Relaxed structures: InGaSe2

In strained InGaSe2, one Ga atom in 8 was replaced by Ge, Sn or Hg. All runs used one cell of 32 atoms, in which the atoms and the lattice normal to the strained plane relaxed.

InGaSe2 (P63mc), under -1.5% of biaxial strain in the (0001) plane, relaxed in PBE+D3(BJ) (GPAW):
{"group": "P6_3mc", "cell": {"a": 3.831, "c": 16.612}, "sites": [["Ga", "2b", "1/3", "2/3", 0.1679], ["In", "2b", "1/3", "2/3", 0.3251], ["Se", "2b", "1/3", "2/3", 0.5979], ["Se", "2b", "1/3", "2/3", 0.9091]]}

InGaSe2 (P63mc), under -1.5% of biaxial strain in the (0001) plane, relaxed in r2SCAN+rVV10 (VASP):
{"group": "P6_3mc", "cell": {"a": 3.831, "c": 16.805}, "sites": [["Ga", "2b", "1/3", "2/3", 0.1687], ["In", "2b", "1/3", "2/3", 0.324], ["Se", "2b", "1/3", "2/3", 0.6014], ["Se", "2b", "1/3", "2/3", 0.906]]}

Ge substituting for Ga in InGaSe2 (P63mc), under -1.5% of biaxial strain in the (0001) plane, 1 in 8, spin-polarized, relaxed in PBE+D3(BJ) (GPAW):
{"group": "P3m1", "cell": {"a": 7.663, "c": 16.602}, "sites": [["Ga", "1b", "1/3", "2/3", 0.1676], ["Ga", "3d", 0.0004, 0.5002, 0.6688], ["Ga", "3d", 0.3335, 0.1668, 0.168], ["Ge", "1a", 0, 0, 0.661], ["In", "1a", 0, 0, 0.8272], ["In", "1b", "1/3", "2/3", 0.325], ["In", "3d", 0.3339, 0.167, 0.3254], ["In", "3d", 0.5008, 0.0017, 0.826], ["Se", "1a", 0, 0, 0.0981], ["Se", "1a", 0, 0, 0.4093], ["Se", "1b", "1/3", "2/3", 0.5983], ["Se", "1b", "1/3", "2/3", 0.9087], ["Se", "3d", 0.0005, 0.5002, 0.4096], ["Se", "3d", 0.3348, 0.1674, 0.911], ["Se", "3d", 0.3449, 0.1725, 0.5951], ["Se", "3d", 0.5002, 0.0004, 0.0977]]}

Sn substituting for Ga in InGaSe2 (P63mc), under -1.5% of biaxial strain in the (0001) plane, 1 in 8, relaxed in PBE+D3(BJ) (GPAW):
{"group": "P3m1", "cell": {"a": 7.663, "c": 16.594}, "sites": [["Ga", "1b", "1/3", "2/3", 0.1683], ["Ga", "3d", 0.003, 0.5015, 0.6653], ["Ga", "3d", 0.333, 0.1665, 0.1676], ["In", "1a", 0, 0, 0.8438], ["In", "1b", "1/3", "2/3", 0.3258], ["In", "3d", 0.003, 0.5015, 0.8232], ["In", "3d", 0.3327, 0.1663, 0.3252], ["Se", "1a", 0, 0, 0.0974], ["Se", "1a", 0, 0, 0.4103], ["Se", "1b", "1/3", "2/3", 0.5943], ["Se", "1b", "1/3", "2/3", 0.9094], ["Se", "3d", 0.0009, 0.5004, 0.0978], ["Se", "3d", 0.3443, 0.1721, 0.5917], ["Se", "3d", 0.3484, 0.1742, 0.9126], ["Se", "3d", 0.5003, 0.0006, 0.4099], ["Sn", "1a", 0, 0, 0.6711]]}

Hg substituting for Ga in InGaSe2 (P63mc), under -1.5% of biaxial strain in the (0001) plane, 1 in 8, spin-polarized, relaxed in PBE+D3(BJ) (GPAW):
{"group": "P3m1", "cell": {"a": 7.663, "c": 16.401}, "sites": [["Ga", "1b", "1/3", "2/3", 0.1674], ["Ga", "3d", 0.3338, 0.1669, 0.1672], ["Ga", "3d", 0.5065, 0.013, 0.6609], ["Hg", "1a", 0, 0, 0.6821], ["In", "1a", 0, 0, 0.8433], ["In", "1b", "1/3", "2/3", 0.3268], ["In", "3d", 0.3334, 0.1667, 0.3265], ["In", "3d", 0.5032, 0.0065, 0.8214], ["Se", "1a", 0, 0, 0.097], ["Se", "1a", 0, 0, 0.411], ["Se", "1b", "1/3", "2/3", 0.6007], ["Se", "1b", "1/3", "2/3", 0.9027], ["Se", "3d", 0.0005, 0.5002, 0.0966], ["Se", "3d", 0.3381, 0.1691, 0.5909], ["Se", "3d", 0.3472, 0.1736, 0.915], ["Se", "3d", 0.5001, 0.0002, 0.4111]]}

Hg substituting for Ga in InGaSe2 (P63mc), under -1.5% of biaxial strain in the (0001) plane, 1 in 8, spin-polarized, relaxed in r2SCAN+rVV10 (VASP):
{"group": "P3m1", "cell": {"a": 7.663, "c": 16.545}, "sites": [["Ga", "1b", "1/3", "2/3", 0.1678], ["Ga", "3d", 0.3337, 0.1669, 0.1678], ["Ga", "3d", 0.5068, 0.0136, 0.6611], ["Hg", "1a", 0, 0, 0.6838], ["In", "1a", 0, 0, 0.8429], ["In", "1b", "1/3", "2/3", 0.3258], ["In", "3d", 0.3333, 0.1666, 0.3257], ["In", "3d", 0.5032, 0.0064, 0.8201], ["Se", "1a", 0, 0, 0.1001], ["Se", "1a", 0, 0, 0.4083], ["Se", "1b", "1/3", "2/3", 0.604], ["Se", "1b", "1/3", "2/3", 0.8996], ["Se", "3d", 0, 0.5, 0.4084], ["Se", "3d", 0.0004, 0.5002, 0.0999], ["Se", "3d", 0.3392, 0.1696, 0.5941], ["Se", "3d", 0.3472, 0.1736, 0.9121]]}
